Relaxed structures: CsBiSe2

In CsBiSe2, one Bi atom in 7 was replaced by Sn, Sb or Pb. All runs used one cell of 28 atoms, in which the atoms and the lattice relaxed.

CsBiSe2 (R-3m), relaxed in HSE06:
{"group": "R-3m", "cell": {"a": 4.337, "c": 25.125}, "sites": [["Bi", "3b", 0, 0, 0.5], ["Cs", "3a", 0, 0, 0], ["Se", "6c", 0, 0, 0.2305]]}

Sn substituting for Bi in CsBiSe2 (R-3m), 1 in 7, spin-polarized, relaxed in HSE06:
{"group": "R-3", "cell": {"a": 11.438, "c": 25.115}, "sites": [["Bi", "18f", 0.0488, 0.2397, 0.1669], ["Cs", "3a", 0, 0, 0], ["Cs", "18f", 0.0455, 0.2384, 0.6672], ["Se", "6c", 0, 0, 0.2308], ["Se", "18f", 0.0459, 0.2319, 0.4372], ["Se", "18f", 0.0483, 0.2388, 0.8973], ["Sn", "3b", 0, 0, 0.5]]}

Sn substituting for Bi in CsBiSe2 (R-3m), 1 in 7, spin-polarized, relaxed in PBEsol:
{"group": "R-3", "cell": {"a": 11.328, "c": 24.802}, "sites": [["Bi", "18f", 0.0492, 0.8095, 0.6668], ["Cs", "3b", 0, 0, 0.5], ["Cs", "18f", 0.0452, 0.8064, 0.1673], ["Se", "6c", 0, 0, 0.2679], ["Se", "18f", 0.0454, 0.814, 0.9358], ["Se", "18f", 0.0484, 0.8099, 0.3985], ["Sn", "3a", 0, 0, 0]]}

Sn substituting for Bi in CsBiSe2 (R-3m), 1 in 7, spin-polarized, relaxed in r2SCAN:
{"group": "R-3", "cell": {"a": 11.448, "c": 25.205}, "sites": [["Bi", "18f", 0.049, 0.2397, 0.1668], ["Cs", "3a", 0, 0, 0], ["Cs", "18f", 0.0452, 0.2386, 0.6672], ["Se", "6c", 0, 0, 0.2312], ["Se", "18f", 0.0456, 0.2317, 0.4368], ["Se", "18f", 0.0484, 0.2387, 0.8976], ["Sn", "3b", 0, 0, 0.5]]}

Sb substituting for Bi in CsBiSe2 (R-3m), 1 in 7, relaxed in HSE06:
{"group": "R-3", "cell": {"a": 11.441, "c": 25.119}, "sites": [["Bi", "18f", 0.0486, 0.2394, 0.1668], ["Cs", "3a", 0, 0, 0], ["Cs", "18f", 0.0461, 0.2382, 0.6668], ["Sb", "3b", 0, 0, 0.5], ["Se", "6c", 0, 0, 0.2307], ["Se", "18f", 0.0462, 0.2334, 0.4367], ["Se", "18f", 0.0484, 0.2386, 0.8973]]}

Sb substituting for Bi in CsBiSe2 (R-3m), 1 in 7, relaxed in PBEsol:
{"group": "R-3", "cell": {"a": 11.331, "c": 24.812}, "sites": [["Bi", "18f", 0.0488, 0.2394, 0.1668], ["Cs", "3a", 0, 0, 0], ["Cs", "18f", 0.0459, 0.2384, 0.667], ["Sb", "3b", 0, 0, 0.5], ["Se", "6c", 0, 0, 0.232], ["Se", "18f", 0.0459, 0.2329, 0.4354], ["Se", "18f", 0.0484, 0.2384, 0.8985]]}

Sb substituting for Bi in CsBiSe2 (R-3m), 1 in 7, relaxed in r2SCAN:
{"group": "R-3", "cell": {"a": 11.451, "c": 25.21}, "sites": [["Bi", "18f", 0.0487, 0.8094, 0.6668], ["Cs", "3b", 0, 0, 0.5], ["Cs", "18f", 0.0461, 0.8078, 0.1667], ["Sb", "3a", 0, 0, 0], ["Se", "6c", 0, 0, 0.2688], ["Se", "18f", 0.0461, 0.8125, 0.9363], ["Se", "18f", 0.0484, 0.8099, 0.3976]]}

Pb substituting for Bi in CsBiSe2 (R-3m), 1 in 7, spin-polarized, relaxed in HSE06:
{"group": "R-3", "cell": {"a": 11.488, "c": 25.118}, "sites": [["Bi", "18f", 0.0474, 0.2378, 0.1667], ["Cs", "3a", 0, 0, 0], ["Cs", "18f", 0.0481, 0.2381, 0.6665], ["Pb", "3b", 0, 0, 0.5], ["Se", "6c", 0, 0, 0.2307], ["Se", "18f", 0.0472, 0.2381, 0.8973], ["Se", "18f", 0.0481, 0.2398, 0.4363]]}

Pb substituting for Bi in CsBiSe2 (R-3m), 1 in 7, spin-polarized, relaxed in PBEsol:
{"group": "R-3", "cell": {"a": 11.371, "c": 24.816}, "sites": [["Bi", "18f", 0.0475, 0.2379, 0.1667], ["Cs", "3a", 0, 0, 0], ["Cs", "18f", 0.0482, 0.238, 0.6664], ["Pb", "3b", 0, 0, 0.5], ["Se", "6c", 0, 0, 0.2319], ["Se", "18f", 0.0475, 0.2381, 0.8985], ["Se", "18f", 0.0482, 0.2403, 0.4349]]}

Pb substituting for Bi in CsBiSe2 (R-3m), 1 in 7, spin-polarized, relaxed in r2SCAN:
{"group": "R-3", "cell": {"a": 11.494, "c": 25.219}, "sites": [["Bi", "18f", 0.0475, 0.8096, 0.6667], ["Cs", "3b", 0, 0, 0.5], ["Cs", "18f", 0.0482, 0.8103, 0.1664], ["Pb", "3a", 0, 0, 0], ["Se", "6c", 0, 0, 0.269], ["Se", "18f", 0.0473, 0.8092, 0.3976], ["Se", "18f", 0.0483, 0.808, 0.9358]]}
